Relaxed structures: La2HfWO8

One point defect at a time was put into La2HfWO8: La vacancy (site 1 of 2); La vacancy (site 2 of 2). The perfect cell has 24 atoms. Its lattice was held, and the atoms relaxed.

La2HfWO8 (Pc), relaxed in PBE (VASP):
{"group": "Pc", "cell": {"a": 7.805, "b": 5.572, "c": 7.993, "beta": 100.69}, "sites": [["Hf", "2a", 0.8298, 0.4895, 0.691], ["La", "2a", 0.3646, 0.4912, 0.605], ["La", "2a", 0.6548, 0.0303, 0.3995], ["O", "2a", 0.0625, 0.3027, 0.2022], ["O", "2a", 0.1688, 0.1021, 0.5491], ["O", "2a", 0.3177, 0.2355, 0.8565], ["O", "2a", 0.381, 0.2321, 0.3366], ["O", "2a", 0.6173, 0.2614, 0.6721], ["O", "2a", 0.6491, 0.2548, 0.1254], ["O", "2a", 0.8331, 0.3975, 0.4416], ["O", "2a", 0.9594, 0.1524, 0.7943], ["W", "2a", 0.162, 0.0287, 0.3268]]}

A neutral La vacancy (site 1 of 2) in La2HfWO8 (Pc), 24-atom cell, spin-polarized, relaxed in PBE (VASP):
23
Lattice="0 -5.5715 0 -7.8053 0 -0.0322 1.5148 0 -7.8485" pbc="T T T"
O -5.228 -2.327 -7.451
O -1.039 -4.137 -6.748
O -1.653 -1.236 -6.579
W -0.072 -0.154 -6.512
O -6.316 -4.812 -6.031
Hf -5.59 -2.93 -5.628
O 0.556 -1.72 -5.496
O -3.85 -4.014 -5.058
La -1.829 -2.79 -4.837
O -4.183 -1.766 -4.638
O -0.593 -5.042 -4.342
O -6.003 -3.319 -3.528
La -4.606 -5.372 -3.148
O -1.721 -1.459 -2.803
W -0.791 -5.415 -2.585
O -2.464 -4.446 -2.523
O -6.921 -0.707 -2.336
O -0.138 -3.806 -1.731
O -4.461 -1.626 -1.645
Hf -6.303 -2.54 -1.484
O -4.765 -3.868 -1.165
La -2.581 -2.704 -0.813
O -1.189 -0.499 -0.408

A neutral La vacancy (site 2 of 2) in La2HfWO8 (Pc), 24-atom cell, spin-polarized, relaxed in PBE (VASP):
23
Lattice="0 -5.5715 0 -7.8053 0 -0.0322 1.5148 0 -7.8485" pbc="T T T"
O -4.986 -2.198 -7.387
O -1.312 -4.457 -6.981
La -3.508 -0.174 -6.99
O -1.52 -1.422 -6.63
W 0.004 -0.151 -6.563
O -6.421 -4.496 -6.344
O 0.745 -1.502 -5.464
Hf -5.478 -2.832 -5.429
O -3.966 -4.203 -5.249
O -4.274 -1.291 -4.934
O -0.534 -4.954 -4.375
O -5.807 -3.322 -3.458
La -4.595 -5.415 -3.132
O -1.961 -1.223 -2.786
W -0.705 -5.329 -2.663
O -7.008 -0.815 -2.41
O -2.524 -4.684 -2.277
O -0.245 -3.75 -1.702
Hf -6.229 -2.676 -1.518
O -4.531 -1.498 -1.359
O -5.069 -4.208 -0.978
La -2.616 -2.728 -0.815
O -1.017 -0.696 -0.363
